Relaxed structures from a DFT study of B on O's site in LiNbO3 (R3c)

They can include metastable forms and reference structures, such as a clean host or a free molecule. Learned potentials proposed many of the starting structures, and made any amorphous part.

A periodic cell (BLi16Nb16O47, atomic moments summing to 0.8 μB), relaxed in r2SCAN:
80
Lattice="-5.1376 -8.8986 0 -10.2753 0 0 -5.1376 -2.9662 -9.2559" pbc="T T T"
Nb -17.913 -10.39 -8.623
Nb -15.374 -5.961 -8.561
Nb -10.292 -5.907 -8.549
Nb -12.71 -10.621 -8.408
O -6.664 -3.369 -7.953
O -9.338 -10.663 -7.801
O -14.343 -7.346 -7.698
O -9.218 -7.24 -7.711
O -14.662 -4.462 -7.684
O -11.805 -2.846 -7.705
O -14.422 -10.587 -7.604
O -17.302 -8.884 -7.633
O -11.948 -6.159 -7.633
O -6.765 -6.183 -7.64
O -9.606 -4.403 -7.636
O -11.893 -8.983 -7.274
Li -9.824 -8.908 -7.186
Li -15.346 -8.928 -6.949
Li -7.758 -4.593 -6.908
Li -12.885 -4.323 -6.885
B -11.559 -9.973 -6.382
Nb -5.304 -2.962 -6.444
Nb -7.673 -7.403 -6.235
Nb -10.314 -2.959 -6.213
Nb -12.886 -7.303 -6.149
O -16.122 -10.295 -5.36
O -8.771 -8.798 -5.447
O -11.368 -4.304 -5.382
O -13.893 -3.143 -5.363
O -13.86 -8.743 -5.335
O -16.311 -7.564 -5.311
O -8.42 -5.904 -5.346
O -13.658 -5.839 -5.305
O -6.257 -4.302 -5.327
O -8.698 -3.174 -5.262
O -11.247 -7.441 -5.216
Li -2.67 -1.538 -4.716
Li -5.206 -5.872 -4.58
Li -10.345 -5.813 -4.548
Li -7.88 -1.519 -4.484
Nb -10.264 -8.848 -3.973
Nb -15.443 -8.88 -3.9
Nb -7.679 -4.483 -3.917
Nb -12.942 -4.385 -3.933
O -11.953 -9.176 -3.132
O -12.19 -2.853 -3.105
O -4.172 -1.346 -3.098
O -6.829 -9.028 -3.003
O -14.739 -7.369 -2.985
O -9.602 -7.373 -3.023
O -6.743 -5.856 -2.985
O -11.908 -5.718 -3.038
O -9.401 -4.674 -3.02
O -4.322 -4.617 -2.996
O -7.033 -2.934 -3.025
O -9.308 -1.367 -3.044
Li -12.794 -7.394 -2.382
Li -10.314 -2.976 -2.35
Li -5.142 -2.935 -2.329
Li -7.719 -7.432 -2.156
Nb -10.208 -5.914 -1.577
Nb -5.149 -5.925 -1.573
Nb -7.697 -1.501 -1.628
Nb -2.566 -1.502 -1.631
O -13.513 -8.847 -0.797
O -11.281 -7.328 -0.796
O -3.593 -2.847 -0.758
O -11.146 -1.769 -0.821
O -8.369 -8.879 -0.694
O -13.75 -6.077 -0.697
O -10.971 -4.431 -0.688
O -5.867 -4.418 -0.669
O -8.684 -2.872 -0.74
O -6.027 -1.662 -0.72
O -6.122 -7.278 -0.599
O -8.612 -6.164 -0.617
Li -10.222 -0.075 -0.123
Li -10.244 -8.878 -0.012
Li -7.746 -4.465 -0.021
Li -2.576 -4.419 -0.005

A periodic cell (BLi16Nb16O47, charge -2, atomic moments summing to 0.9 μB), relaxed in r2SCAN:
80
Lattice="-5.1376 -8.8986 0 -10.2753 0 0 -5.1376 -2.9662 -9.2559" pbc="T T T"
Li -15.404 -3.047 -9.21
Nb -12.934 -10.572 -8.699
Nb -17.894 -10.378 -8.562
Nb -15.344 -5.991 -8.545
Nb -10.264 -5.921 -8.549
O -14.543 -10.573 -7.66
O -9.321 -10.616 -7.728
O -9.197 -7.264 -7.709
O -6.779 -6.103 -7.661
O -14.73 -4.419 -7.652
O -11.854 -2.891 -7.667
O -6.75 -2.903 -7.707
O -17.242 -8.851 -7.632
O -14.315 -7.322 -7.635
O -11.899 -6.291 -7.641
O -9.598 -4.405 -7.64
O -11.949 -9.222 -7.263
Li -9.879 -8.916 -7.22
Li -15.339 -8.875 -6.919
Li -12.891 -4.525 -6.913
Li -7.666 -4.47 -6.904
Nb -5.185 -2.841 -6.265
Nb -7.657 -7.361 -6.238
Nb -10.303 -2.94 -6.2
Nb -12.689 -7.548 -6.099
B -11.449 -9.781 -6.036
O -8.649 -8.697 -5.362
O -8.364 -5.821 -5.359
O -11.288 -4.321 -5.351
O -16.155 -10.32 -5.329
O -13.955 -8.807 -5.313
O -16.291 -7.546 -5.298
O -13.507 -5.94 -5.288
O -6.172 -4.273 -5.311
O -13.752 -3.131 -5.285
O -8.66 -3.128 -5.293
O -11.076 -7.221 -5.179
Li -15.394 -5.888 -4.673
Li -7.78 -10.362 -4.617
Li -10.162 -5.766 -4.537
Li -7.889 -1.496 -4.455
Nb -10.442 -8.997 -4.261
Nb -12.91 -4.473 -3.982
Nb -15.423 -8.875 -3.894
Nb -7.636 -4.442 -3.922
O -4.155 -1.339 -3.114
O -12.02 -9.088 -3.013
O -6.838 -9.053 -3.028
O -14.715 -7.373 -2.979
O -9.644 -7.336 -3
O -6.728 -5.841 -3.003
O -9.355 -4.617 -3.032
O -4.29 -4.643 -3.028
O -12.14 -2.916 -3.046
O -7.015 -2.895 -3.012
O -9.341 -1.383 -3
O -11.891 -5.727 -2.94
Li -7.785 -7.463 -2.485
Li -5.133 -2.916 -2.367
Li -12.797 -7.4 -2.297
Li -10.281 -3.017 -2.222
Nb -10.205 -6.013 -1.702
Nb -2.598 -1.582 -1.743
Nb -5.139 -5.938 -1.577
Nb -7.695 -1.409 -1.633
O -3.618 -2.878 -0.774
O -8.462 -8.889 -0.733
O -13.543 -8.814 -0.723
O -11.273 -7.312 -0.713
O -6.111 -7.304 -0.663
O -13.749 -6.078 -0.672
O -10.883 -4.41 -0.703
O -5.861 -4.434 -0.684
O -8.694 -2.804 -0.716
O -11.245 -1.685 -0.73
O -6.05 -1.681 -0.676
O -8.553 -6.095 -0.641
Li -12.765 -4.415 -0.023
Li -7.746 -4.37 -0.015
Li -5.193 -0.04 -0.012

A periodic cell (BLi16Nb16O47, charge -3), relaxed in r2SCAN:
80
Lattice="-5.1376 -8.8986 0 -10.2753 0 0 -5.1376 -2.9662 -9.2559" pbc="T T T"
Nb -17.893 -10.365 -8.592
Nb -15.359 -5.999 -8.575
Nb -10.281 -5.875 -8.546
Nb -12.649 -10.408 -8.307
O -12.032 -8.56 -7.883
O -6.622 -3.148 -7.864
O -9.309 -10.627 -7.768
O -9.25 -7.255 -7.706
O -6.799 -6.145 -7.695
O -14.682 -4.457 -7.749
O -9.544 -4.356 -7.657
O -11.802 -2.835 -7.671
O -14.395 -10.518 -7.585
O -17.248 -8.849 -7.649
O -14.369 -7.302 -7.628
O -11.89 -6.035 -7.617
Li -10.082 -8.925 -7.353
Li -15.363 -8.852 -6.887
Li -12.943 -4.499 -6.875
Li -7.659 -4.535 -6.94
Nb -5.258 -2.835 -6.333
Nb -12.65 -7.611 -6.219
Nb -7.7 -7.386 -6.249
Nb -10.288 -2.949 -6.216
B -11.442 -9.988 -5.887
O -16.118 -10.296 -5.354
O -8.671 -8.761 -5.399
O -13.451 -5.936 -5.359
O -8.387 -5.85 -5.37
O -6.206 -4.316 -5.356
O -13.833 -3.156 -5.382
O -13.947 -8.727 -5.306
O -16.324 -7.54 -5.319
O -11.259 -4.293 -5.332
O -8.663 -3.136 -5.269
O -11.093 -7.257 -5.192
Li -15.333 -5.895 -4.788
Li -2.676 -1.548 -4.601
Li -10.191 -5.8 -4.496
Li -7.929 -1.493 -4.464
Nb -10.446 -8.991 -4.249
Nb -12.899 -4.492 -3.985
Nb -15.439 -8.863 -3.898
Nb -7.629 -4.45 -3.928
O -12.008 -9.091 -3.059
O -4.309 -4.65 -3.07
O -12.232 -2.889 -3.121
O -4.179 -1.291 -3.11
O -6.844 -9.008 -3.032
O -14.723 -7.365 -2.979
O -9.622 -7.316 -3.027
O -6.751 -5.841 -2.969
O -11.904 -5.734 -2.969
O -9.349 -4.621 -3.046
O -7 -2.905 -3.014
O -9.333 -1.362 -3.017
Li -5.083 -2.916 -2.373
Li -12.788 -7.402 -2.334
Li -10.374 -3.025 -2.286
Li -7.781 -7.448 -2.196
Nb -10.147 -6.031 -1.664
Nb -2.613 -1.446 -1.662
Nb -5.138 -5.907 -1.595
Nb -7.681 -1.453 -1.617
O -13.525 -8.824 -0.758
O -10.882 -4.417 -0.752
O -3.589 -2.829 -0.776
O -11.188 -1.733 -0.829
O -11.26 -7.329 -0.734
O -13.733 -6.057 -0.694
O -5.808 -4.349 -0.744
O -8.634 -2.85 -0.739
O -6.009 -1.605 -0.706
O -8.309 -8.841 -0.647
O -6.06 -7.26 -0.609
O -8.566 -6.19 -0.648
Li -12.769 -4.378 -0.081
Li -10.176 -8.855 -0.012
Li -7.714 -4.475 -0.004
Li -10.25 -0.126 -0.023

A periodic cell (BLi16Nb16O47, charge -2, atomic moments summing to 0.9 μB), relaxed in r2SCAN:
80
Lattice="-5.1376 -8.8986 0 -10.2753 0 0 -5.1376 -2.9662 -9.2559" pbc="T T T"
Nb -17.868 -10.361 -8.654
Nb -15.357 -5.922 -8.557
Nb -10.27 -5.936 -8.6
Nb -12.654 -10.592 -8.389
O -6.615 -3.359 -7.946
O -9.257 -10.687 -7.828
O -14.342 -7.328 -7.706
O -9.203 -7.264 -7.721
O -6.763 -6.16 -7.651
O -14.633 -4.467 -7.663
O -11.772 -2.838 -7.732
O -14.423 -10.554 -7.568
O -17.251 -8.866 -7.633
O -11.953 -6.086 -7.624
O -9.602 -4.418 -7.602
O -11.941 -8.908 -7.257
Li -9.83 -8.958 -7.241
Li -15.311 -8.904 -6.945
Li -7.728 -4.565 -6.902
Li -12.853 -4.296 -6.893
Nb -5.32 -2.857 -6.456
B -11.536 -9.951 -6.406
Nb -7.668 -7.395 -6.251
Nb -10.263 -2.94 -6.277
Nb -12.838 -7.265 -6.193
O -8.737 -8.797 -5.453
O -11.371 -4.246 -5.359
O -16.123 -10.284 -5.34
O -13.863 -8.669 -5.306
O -16.312 -7.54 -5.311
O -8.422 -5.911 -5.342
O -13.661 -5.818 -5.3
O -6.271 -4.292 -5.318
O -8.688 -3.173 -5.256
O -13.898 -3.094 -5.341
O -11.22 -7.403 -5.216
Li -2.647 -1.526 -4.695
Li -5.191 -5.852 -4.6
Li -10.334 -5.776 -4.554
Li -7.837 -1.506 -4.561
Nb -15.415 -8.907 -3.953
Nb -10.256 -8.833 -4.001
Nb -12.924 -4.374 -3.984
Nb -7.635 -4.475 -3.939
O -11.936 -9.155 -3.145
O -9.58 -7.359 -3.051
O -11.896 -5.707 -3.051
O -12.199 -2.844 -3.062
O -9.279 -1.377 -3.059
O -4.164 -1.311 -3.093
O -6.822 -8.997 -2.99
O -6.735 -5.853 -2.967
O -9.391 -4.648 -3.028
O -4.307 -4.582 -2.983
O -7.001 -2.929 -3.014
O -14.763 -7.389 -2.941
Li -12.789 -7.376 -2.385
Li -10.314 -2.981 -2.365
Li -5.104 -2.911 -2.334
Li -7.702 -7.415 -2.144
Nb -2.514 -1.455 -1.655
Nb -10.184 -5.888 -1.607
Nb -5.095 -5.913 -1.621
Nb -7.682 -1.496 -1.646
O -13.487 -8.834 -0.825
O -11.238 -7.326 -0.825
O -11.098 -1.737 -0.823
O -8.342 -8.856 -0.666
O -13.685 -6.057 -0.73
O -10.955 -4.416 -0.7
O -8.659 -2.862 -0.737
O -3.572 -2.784 -0.728
O -6.012 -1.635 -0.735
O -8.602 -6.142 -0.625
O -5.854 -4.393 -0.645
O -6.085 -7.206 -0.517
Li -15.327 -8.926 -0.113
Li -10.212 -8.876 -0.02
Li -7.719 -4.451 -0.011
Li -2.553 -4.388 -0.032

A periodic cell (BLi38Nb38O113, charge -3), relaxed in r2SCAN:
190
Lattice="7.7065 10.3818 4.6279 12.8441 -1.4831 -4.6279 -5.1376 11.8649 -4.6279" pbc="T T T"
O 6.23 10.177 -7.861
O 8.632 11.595 -7.787
O 8.465 8.866 -7.689
Li 7.902 13.318 -7.322
Li 5.157 8.795 -6.924
Li 10.243 8.909 -6.92
Nb 7.578 10.491 -6.304
Nb 10.3 14.839 -6.254
Nb 10.252 5.92 -6.239
Nb 2.527 10.364 -6.241
B 6.542 12.231 -5.848
O 12.196 3.043 -5.385
O 6.815 5.736 -5.361
O 11.94 5.757 -5.353
O 4.441 7.432 -5.374
O 9.554 7.436 -5.357
O 1.585 8.999 -5.355
O 6.632 9.027 -5.355
O 11.817 9.001 -5.385
O -0.882 10.185 -5.385
O 1.86 11.924 -5.374
O 12.163 11.885 -5.374
O 9.299 13.509 -5.37
O 11.973 14.635 -5.387
O 9.636 16.4 -5.383
O 11.882 17.924 -5.354
O 9.292 4.538 -5.337
O 4.165 10.18 -5.306
O 9.313 10.201 -5.349
O 4.028 13.507 -5.327
O 6.875 14.963 -5.158
Li 7.666 7.429 -4.663
Li 10.209 11.853 -4.652
Li 10.29 2.936 -4.621
Li 2.581 7.411 -4.61
Li 12.83 7.442 -4.618
Li 0.004 11.808 -4.625
Li 12.851 16.296 -4.611
Li 4.89 11.829 -4.459
Li 7.829 16.423 -4.544
Nb 7.517 13.22 -4.257
Nb -0.036 8.794 -3.964
Nb 10.217 8.94 -3.975
Nb -2.515 13.306 -3.98
Nb 7.744 4.403 -3.884
Nb 12.834 4.484 -3.924
Nb 5.163 8.883 -3.945
Nb 12.847 13.294 -3.934
Nb 2.533 13.352 -3.915
Nb 10.29 17.814 -3.933
Nb 15.439 17.775 -3.912
Nb 10.459 -0.062 -3.681
O 11.057 1.78 -3.23
O 5.821 1.551 -3.075
O 3.543 3.059 -3.062
O 13.88 3.115 -3.088
O 13.556 6.018 -3.066
O 11.265 7.575 -3.065
O 3.441 8.677 -3.071
O 13.758 8.747 -3.062
O 0.654 10.406 -3.064
O 10.946 10.439 -3.074
O -1.577 11.948 -3.065
O 8.681 12.014 -3.105
O 0.84 13.165 -3.058
O 11.167 13.168 -3.064
O -1.889 14.864 -3.065
O 13.522 14.85 -3.053
O 11.271 16.434 -3.066
O 3.432 17.587 -3.065
O 8.617 17.634 -3.06
O 8.725 -0.164 -2.975
O 8.721 3.095 -2.977
O 6.03 4.263 -3.04
O 11.221 4.302 -2.987
O 3.274 5.958 -3.029
O 8.394 5.976 -3.039
O 0.992 7.507 -3.028
O 6.114 7.5 -3.045
O -1.701 8.689 -3.043
O 8.562 8.711 -3.047
O 5.775 10.407 -2.998
O 16.127 10.437 -3.012
O 3.499 11.97 -3.026
O 13.847 11.97 -3.042
O 5.97 13.139 -3.016
O 16.309 13.157 -3.003
O 3.247 14.87 -3.033
O 8.361 14.927 -3.005
O 0.978 16.403 -3.045
O 16.404 16.367 -3.044
O 13.751 17.571 -3.047
O 10.973 19.356 -3.049
O 6.089 16.469 -2.939
Li 7.69 10.41 -2.371
Li 10.243 14.812 -2.357
Li 7.722 1.498 -2.272
Li 0.026 5.913 -2.29
Li 5.143 5.918 -2.302
Li 10.265 5.882 -2.282
Li 15.434 5.942 -2.3
Li 2.557 10.346 -2.333
Li 12.822 10.399 -2.309
Li -0.017 14.813 -2.301
Li 5.141 14.807 -2.293
Li 15.388 14.797 -2.283
Li 7.675 19.229 -2.33
Nb 10.171 11.874 -1.693
Nb 7.765 16.158 -1.678
Nb 5.163 20.681 -1.652
Nb 10.464 2.757 -1.575
Nb 0.005 2.96 -1.611
Nb 5.12 2.977 -1.637
Nb 2.592 7.432 -1.61
Nb 7.7 7.409 -1.622
Nb 12.836 7.429 -1.639
Nb 18.009 7.439 -1.576
Nb 0.014 11.813 -1.639
Nb 15.477 11.843 -1.553
Nb 5.152 11.902 -1.609
Nb 2.565 16.295 -1.607
Nb 12.858 16.276 -1.611
O 1.919 0.02 -0.798
O 4.152 1.565 -0.772
O 9.366 7.219 -0.752
O 12.159 8.965 -0.755
O 9.245 10.487 -0.757
O 11.899 11.661 -0.771
O 4.159 19.337 -0.753
O 1.73 20.527 -0.779
O 1.683 2.789 -0.747
O 6.757 2.802 -0.708
O 9.679 4.449 -0.715
O 4.427 4.502 -0.747
O 6.716 6.021 -0.745
O 1.59 6.064 -0.75
O 11.88 6.09 -0.709
O 4.264 7.241 -0.729
O 14.526 7.254 -0.746
O 6.998 8.932 -0.717
O 1.891 8.956 -0.722
O 4.134 10.508 -0.724
O 14.432 10.49 -0.73
O 1.672 11.68 -0.727
O 6.805 11.684 -0.717
O 4.417 13.401 -0.693
O 9.575 13.402 -0.74
O 14.742 13.393 -0.707
O 1.583 14.917 -0.737
O 6.705 14.918 -0.686
O 11.861 14.91 -0.737
O 4.237 16.113 -0.712
O 9.424 16.138 -0.709
O 1.867 17.818 -0.744
O 7.072 17.853 -0.732
O 17.38 8.953 -0.644
O 19.589 10.527 -0.644
O 17.094 11.632 -0.644
Li 7.761 4.414 -0.046
Li 2.554 4.47 0.001
Li 5.127 8.9 0.017
Li 10.28 8.861 -0.01
Li 15.459 8.922 0.008
Li 2.556 13.338 0.044
Li 7.713 13.326 0.006
Li 12.829 13.315 -0.035
Li 5.187 17.75 -0.04
Li 2.647 22.166 -0.023
Nb 10.248 5.83 0.658
Nb 5.165 5.925 0.702
Nb 2.604 10.391 0.706
Nb 7.708 10.358 0.696
Nb 12.812 10.408 0.658
Nb 5.14 14.813 0.725
Nb 10.278 14.833 0.695
O 10.926 7.463 1.534
O 3.481 5.765 1.57
O 5.833 7.46 1.573
O 3.583 9.029 1.608
O 8.677 8.995 1.57
O 13.845 9.051 1.56
O 6.034 10.209 1.604
O 11.158 10.183 1.551
O 8.381 11.905 1.585
O 6.112 13.44 1.62
O 8.597 14.636 1.568
O 5.835 16.345 1.601
Li 7.7 7.385 2.326
Li 10.271 11.814 2.294
Li 5.144 11.851 2.469

A periodic cell (BLi38Nb38O113, charge -1), relaxed in r2SCAN:
190
Lattice="7.7065 10.3818 4.6279 12.8441 -1.4831 -4.6279 -5.1376 11.8649 -4.6279" pbc="T T T"
Li 7.683 10.331 -9.121
O 8.41 8.904 -7.713
O 6.055 10.501 -7.566
O 8.556 11.646 -7.519
Li 5.121 8.781 -7.182
Li 7.727 13.404 -7.036
Li 10.239 8.922 -6.912
Nb 2.504 10.388 -6.278
Nb 10.285 5.924 -6.236
Nb 10.261 14.795 -6.239
Nb 7.565 10.207 -6.061
O 6.726 8.491 -5.72
O 12.169 3.006 -5.361
O 9.297 4.557 -5.363
O 6.806 5.682 -5.386
O 11.961 5.753 -5.361
O 4.438 7.454 -5.415
O 1.505 9.009 -5.397
O 11.921 8.999 -5.355
O -0.924 10.219 -5.35
O 1.868 11.922 -5.36
O 12.158 11.906 -5.362
O 9.234 13.41 -5.369
O 4.097 13.504 -5.414
O 6.82 14.491 -5.38
O 11.937 14.629 -5.362
O 11.833 17.905 -5.383
O 9.619 7.436 -5.328
O 9.445 10.141 -5.313
O 4.111 10.156 -5.314
O 9.559 16.322 -5.349
Li 4.802 11.903 -4.735
Li 10.303 2.962 -4.629
Li 7.78 7.247 -4.622
Li 12.858 7.407 -4.62
Li 2.614 7.483 -4.637
Li 10.258 11.819 -4.633
Li -0.038 11.883 -4.601
Li 7.675 16.295 -4.622
Li 12.855 16.31 -4.649
Nb 5.397 8.919 -4.262
B 6.706 10.848 -4.274
Nb 12.952 4.483 -3.993
Nb 10.286 8.958 -3.951
Nb 10.258 -0.041 -3.904
Nb 7.697 4.421 -3.93
Nb 0.001 8.907 -3.921
Nb 12.842 13.314 -3.931
Nb 2.549 13.386 -3.941
Nb 7.742 13.361 -3.885
Nb 10.238 17.782 -3.948
Nb 15.433 17.772 -3.931
Nb -2.67 13.308 -3.837
O 13.691 17.512 -3.186
O 8.547 -0.175 -3.065
O 10.974 1.499 -3.05
O 8.721 3.066 -3.068
O 13.88 3.077 -3.076
O 11.234 4.232 -3.052
O 8.387 5.976 -3.069
O 11.33 7.53 -3.063
O 1.01 7.557 -3.063
O 6.234 7.621 -3.089
O 3.579 8.676 -3.056
O 16.123 10.443 -3.06
O 0.704 10.456 -3.066
O 5.992 10.634 -3.102
O 3.605 12.022 -3.094
O 13.851 11.966 -3.058
O 0.89 13.182 -3.051
O 3.275 14.896 -3.057
O 13.534 14.852 -3.058
O 0.997 16.418 -3.059
O 6.147 16.432 -3.059
O 11.239 16.422 -3.06
O 16.415 16.397 -3.052
O 3.467 17.604 -3.067
O 10.929 19.328 -3.073
O 5.821 1.526 -3.017
O 3.566 3.08 -3.037
O 6.032 4.263 -3.047
O 3.285 5.963 -3.036
O 13.565 6 -3.05
O -1.682 8.727 -3.046
O 8.679 8.737 -2.983
O 13.78 8.74 -3.03
O 11.016 10.455 -3.014
O -1.584 11.977 -3.027
O 8.758 12.01 -2.992
O 6.066 13.236 -3.004
O 11.182 13.182 -3.03
O 16.315 13.177 -3.037
O -1.903 14.849 -3.015
O 8.416 14.887 -3.022
O 8.58 17.612 -3.038
Li 10.303 5.937 -2.366
Li 2.667 10.371 -2.413
Li 7.707 1.499 -2.305
Li 15.418 5.948 -2.311
Li 0.078 5.951 -2.288
Li 5.183 5.973 -2.34
Li 12.87 10.377 -2.293
Li -0.016 14.823 -2.312
Li 10.296 14.832 -2.28
Li 15.415 14.814 -2.306
Li 5.142 14.869 -2.304
Li 7.683 19.272 -2.3
Li 7.852 10.371 -2.151
Nb 10.298 2.986 -1.667
Nb 2.695 7.541 -1.724
Nb 12.848 16.287 -1.656
Nb -0.016 2.941 -1.587
Nb 5.097 2.946 -1.587
Nb 7.697 7.423 -1.623
Nb 12.799 7.42 -1.629
Nb 17.983 7.393 -1.621
Nb 15.426 11.835 -1.607
Nb 0.028 11.851 -1.611
Nb 5.145 11.929 -1.588
Nb 10.305 11.87 -1.591
Nb 2.578 16.296 -1.614
Nb 7.697 16.334 -1.586
Nb 5.116 20.773 -1.6
O 1.581 6.106 -0.762
O 14.51 7.205 -0.756
O 1.913 8.998 -0.757
O 4.189 10.513 -0.784
O 11.844 14.948 -0.755
O 1.891 17.842 -0.79
O 4.132 19.378 -0.755
O 1.851 0.044 -0.683
O 4.121 1.607 -0.704
O 1.652 2.754 -0.681
O 6.8 2.806 -0.727
O 4.44 4.502 -0.715
O 9.626 4.491 -0.743
O 11.867 6.036 -0.729
O 6.717 6.052 -0.744
O 4.275 7.232 -0.716
O 9.392 7.219 -0.742
O 17.298 8.933 -0.72
O 7.042 8.976 -0.73
O 12.148 8.964 -0.728
O 9.298 10.516 -0.709
O 14.421 10.489 -0.727
O 19.556 10.469 -0.704
O 1.711 11.721 -0.74
O 6.821 11.712 -0.697
O 11.988 11.71 -0.712
O 17.097 11.678 -0.735
O 4.438 13.44 -0.723
O 9.604 13.41 -0.718
O 14.733 13.375 -0.726
O 1.581 14.937 -0.74
O 6.72 14.948 -0.726
O 4.257 16.14 -0.727
O 9.373 16.149 -0.708
O 6.987 17.857 -0.72
O 1.661 20.582 -0.724
Li 2.553 4.467 -0.028
Li 7.715 4.463 -0.008
Li 5.157 8.905 -0.016
Li 10.257 8.888 0.002
Li 15.386 8.866 -0.027
Li 2.573 13.358 0.03
Li 7.725 13.359 0.029
Li 12.856 13.362 0.018
Li 5.129 17.797 0.018
Nb 5.132 5.919 0.707
Nb 10.277 5.942 0.695
Nb 2.573 10.381 0.68
Nb 7.701 10.394 0.728
Nb 12.821 10.392 0.71
Nb 5.149 14.842 0.726
Nb 10.277 14.836 0.714
O 3.584 9.024 1.55
O 3.477 5.739 1.619
O 5.834 7.465 1.581
O 10.95 7.476 1.588
O 8.691 9.015 1.586
O 13.786 8.992 1.562
O 6.027 10.211 1.589
O 11.15 10.219 1.602
O 8.408 11.918 1.607
O 6.131 13.458 1.591
O 8.615 14.636 1.602
O 5.865 16.366 1.585
Li 7.711 7.386 2.314
Li 5.131 11.859 2.335
Li 10.274 11.877 2.38
